Relaxed structures: CrIr2

The outermost plane of Ir on both faces of a (001) film of CrIr2 was replaced by Co, Pd or Au. The film has 12 atoms in its cell. They relaxed, at the in-plane lattice that an earlier step gave it.

A (001) film of CrIr2, about 8 Å thick ({0001} on the underlying hexagonal axes), relaxed in PBEsol:
12
Lattice="7.059 0.0001 0 -0.5092 2.6322 0 0 0 19.3579" pbc="T T F"
Ir 3.516 2.045 6.488
Cr 1.505 0.291 6.646
Ir 6.039 1.168 6.557
Ir 3.054 0.591 8.607
Ir 0.513 1.465 8.638
Cr 5.024 2.337 8.579
Ir 6.037 1.168 10.72
Cr 1.526 0.295 10.779
Ir 3.495 2.042 10.751
Cr 5.045 2.341 12.712
Ir 0.511 1.464 12.8
Ir 3.034 0.587 12.87

A (001) film of CrIr2, about 8 Å thick ({0001} on the underlying hexagonal axes), with Co for the outermost Ir, spin-polarized, relaxed in PBEsol (doubtful):
12
Lattice="7.059 0.0001 0 -0.5092 2.6322 0 0 0 19.3827" pbc="T T F"
Cr 1.521 0.294 6.622
Co 5.907 1.143 6.746
Co 3.665 2.074 6.673
Ir 3.088 0.597 8.601
Ir 0.483 1.459 8.612
Cr 5.048 2.342 8.671
Cr 1.502 0.291 10.712
Ir 6.067 1.174 10.771
Ir 3.462 2.035 10.782
Co 0.643 1.49 12.636
Co 2.885 0.558 12.71
Cr 5.029 2.338 12.76

A (001) film of CrIr2, about 8 Å thick ({0001} on the underlying hexagonal axes), with Pd for the outermost Ir, spin-polarized, relaxed in PBEsol:
12
Lattice="7.059 0.0001 0 -0.5092 2.6322 0 0 0 19.3827" pbc="T T F"
Pd 3.427 2.028 6.365
Pd 6.029 1.166 6.462
Cr 1.485 0.287 6.634
Ir 3.118 0.603 8.618
Ir 0.459 1.454 8.626
Cr 5.032 2.339 8.747
Cr 1.518 0.294 10.635
Ir 6.091 1.178 10.757
Ir 3.432 2.029 10.764
Cr 5.065 2.345 12.748
Pd 0.52 1.466 12.92
Pd 3.123 0.604 13.017

A (001) film of CrIr2, about 8 Å thick ({0001} on the underlying hexagonal axes), with Au for the outermost Ir, spin-polarized, relaxed in PBEsol (doubtful):
12
Lattice="7.059 0.0001 0 -0.5092 2.6322 0 0 0 19.3827" pbc="T T F"
Au 3.424 2.028 6.166
Au 6.058 1.172 6.289
Cr 1.498 0.29 6.606
Ir 3.113 0.602 8.606
Ir 0.443 1.451 8.611
Cr 5.032 2.339 8.793
Cr 1.518 0.294 10.59
Ir 6.107 1.181 10.772
Ir 3.437 2.03 10.777
Cr 5.052 2.343 12.776
Au 0.492 1.461 13.094
Au 3.126 0.605 13.217
